Computed properties of YScSi3N4O3 (Cmm2)

This crystal was modelled from Y2Si3N4O3 (P-421m) by replacing 50% of the Y by Sc in an ordered pattern.

How was it computed?
PBEsol: plane-wave DFT (VASP), gave the structure
HSE06: hybrid DFT (VASP), at the PBEsol geometry
MACE-MPA-0: machine-learned potential, relaxed for itself

Computing times, on virtual CPUs of a shared server
Method | k-points | One run
PBEsol (VASP) | 3×3×5 | 4.7 min on 1 CPU
r2SCAN (VASP) | 3×3×5 | 6 min on 2 CPUs
HSE06 (VASP) | 2×2×3 | 11 min on 8 CPUs
MACE-MPA-0 | n/a | under 1 s on 1 CPU
One run is the wall time to compute the 24-atom cell from scratch, at fixed geometry with those k-points, plus any analysis of its bands, orbitals and charges, which differs between methods.

A machine-learned potential finds that this structure, once disturbed, distorts and gains at least 6 meV per atom. The HSE06 k-mesh misses a band edge, which was reached by a step of 0.19 eV along the PBEsol bands.

Where are the atoms?
The crystal is orthorhombic, Cmm2 (No. 35), with a = 10.527 Å, b = 10.701 Å, c = 4.801 Å. Its sites are N 8f (0.2886, 0.1256, 0.223), 8f (0.1282, 0.2065, 0.790); O 4d (0.3621, 0, 0.715), 4e (0, 0.1245, 0.283), 2a (0, 0, 0.790), 2b (0, 1/2, 0.178); Si 4d (0.3497, 0, 0.056), 4e (0, 0.1420, 0.942), 4c (1/4, 1/4, 0.006); Sc 4d (0.1694, 0, 0.484); Y 4e (0, 0.3301, 0.504).

What is known of its stability?
At 0 K, MACE-MPA-0 finds it unstable, with imaginary vibration at the zone centre (down to 117i cm⁻¹).

What does the calculation predict?
Method | Band gap (eV) | Formation energy (eV/atom) | Volume per atom (Å³) | Harmonic-mean electron mass (m_e)
PBEsol | 2.45 | −2.144 | 11.27 | 1.049
HSE06 | 3.87 | n/a | n/a | n/a
MACE-MPA-0 | n/a | −2.113 | 11.60 | n/a

In PBEsol the gap is indirect; the valence edge is mainly N p.